Relaxed structures: InGaAsSb

In InGaAsSb, every As atom was replaced by N or P. Each began in the structure of InGaAsSb, and the atoms and the lattice relaxed within its symmetry.

InGaAsSb (R3m), relaxed in r2SCAN (our DFT code):
{"group": "R3m", "cell": {"a": 4.327, "c": 21.409}, "sites": [["As", "3a", 0, 0, 0.6292], ["Ga", "3a", 0, 0, 0.9955], ["In", "3a", 0, 0, 0.506], ["Sb", "3a", 0, 0, 0.1192]]}

InGaAsSb (R3m), relaxed in r2SCAN+D3(BJ) (VASP):
{"group": "R3m", "cell": {"a": 4.303, "c": 21.316}, "sites": [["As", "3a", 0, 0, 0.6293], ["Ga", "3a", 0, 0, 0.9955], ["In", "3a", 0, 0, 0.5061], ["Sb", "3a", 0, 0, 0.1191]]}

InGaAsSb (R3m), relaxed in mBEEF (VASP):
{"group": "R3m", "cell": {"a": 4.319, "c": 21.448}, "sites": [["As", "3a", 0, 0, 0.3712], ["Ga", "3a", 0, 0, 0.0037], ["In", "3a", 0, 0, 0.4946], ["Sb", "3a", 0, 0, 0.8804]]}

InGaPSb (R3m), relaxed in r2SCAN (our DFT code):
{"group": "R3m", "cell": {"a": 4.24, "c": 21.173}, "sites": [["Ga", "3a", 0, 0, 0.0065], ["In", "3a", 0, 0, 0.4912], ["P", "3a", 0, 0, 0.3709], ["Sb", "3a", 0, 0, 0.8815]]}

InGaPSb (R3m), relaxed in r2SCAN+D3(BJ) (VASP):
{"group": "R3m", "cell": {"a": 4.213, "c": 21.086}, "sites": [["Ga", "3a", 0, 0, 0.0066], ["In", "3a", 0, 0, 0.4909], ["P", "3a", 0, 0, 0.3708], ["Sb", "3a", 0, 0, 0.8817]]}

InGaPSb (R3m), relaxed in mBEEF (VASP):
{"group": "R3m", "cell": {"a": 4.234, "c": 21.142}, "sites": [["Ga", "3a", 0, 0, 0.0077], ["In", "3a", 0, 0, 0.4909], ["P", "3a", 0, 0, 0.3706], ["Sb", "3a", 0, 0, 0.8808]]}

InGaPSb (R3m), held on the lattice of InGaAsSb, relaxed in r2SCAN (our DFT code):
{"group": "R3m", "cell": {"a": 4.327, "c": 21.409}, "sites": [["Ga", "3a", 0, 0, 0.9938], ["In", "3a", 0, 0, 0.5082], ["P", "3a", 0, 0, 0.6287], ["Sb", "3a", 0, 0, 0.1193]]}

InGaPSb (R3m), held on the lattice of InGaAsSb, relaxed in PBEsol (our DFT code):
{"group": "R3m", "cell": {"a": 4.306, "c": 21.34}, "sites": [["Ga", "3a", 0, 0, 0.0069], ["In", "3a", 0, 0, 0.4912], ["P", "3a", 0, 0, 0.3709], ["Sb", "3a", 0, 0, 0.881]]}
